Tetragonal PtAu2Zn from first principles

The starting structure is a calculated one from the Alexandria database (agm003171419).

r2SCAN: meta-GGA DFT (our DFT code), gave the structure
PBEsol: plane-wave DFT (our DFT code), relaxed for itself
PET-OMAD-S: machine-learned potential, relaxed for itself
HSE06: hybrid DFT (our DFT code), relaxed for itself

Computing times, on virtual CPUs of a shared AMD EPYC server
Method | k-points | One run
r2SCAN (our DFT code) | 13×13×5 | 51 s on 1 CPU
r2SCAN (VASP) | 13×13×5 | not given
PBEsol (our DFT code) | 13×13×5 | 28 s on 1 CPU
r2SCAN+rVV10 (VASP) | 13×13×5 | not given
HSE06 (our DFT code) | 12×12×5 | 50 s on 6 CPUs
PET-OMAD-S | n/a | under 1 s on 1 CPU
One run is the wall time to compute the 4-atom cell from scratch, at fixed geometry with those k-points, plus any analysis of its bands, orbitals and charges, which differs between methods.

HSE06 tends to make a metal's bands too wide and its moments too large, so a GGA is often nearer to measurement. The density of states is a broadened average over interpolated bands, and can be 20% or more from the value at the Fermi level itself. The k-mesh alone can make changes of about 3% in the density of states, so its trend here is hardly resolved.

The crystal is tetragonal (P4mm). Its primitive cell in JSON:
{"lattice_angstrom": [[2.8842, 0.0, 0.0], [0.0, 2.8842, 0.0], [0.0, 0.0, 7.6463]], "species": ["Zn", "Pt", "Au", "Au"], "fractional": [[0.5, 0.5, 0.2123], [0.0, 0.0, 0.0005], [0.0, 0.0, 0.4546], [0.5, 0.5, 0.7334]]}

Formation energy (eV/atom): r2SCAN gives −0.235, PBEsol gives −0.215, PET-OMAD-S gives −0.216, HSE06 gives −0.276
Bulk modulus (GPa): PBEsol gives 182, PET-OMAD-S gives 169, HSE06 gives 157
Density of states within 0.4 eV of E_F (states/eV per atom): r2SCAN gives 0.28, PBEsol gives 0.30, HSE06 gives 0.24
Shear modulus (GPa): PBEsol gives 40, PET-OMAD-S gives 30, HSE06 gives 39

At 0 K, PBEsol finds no imaginary vibration at the zone centre.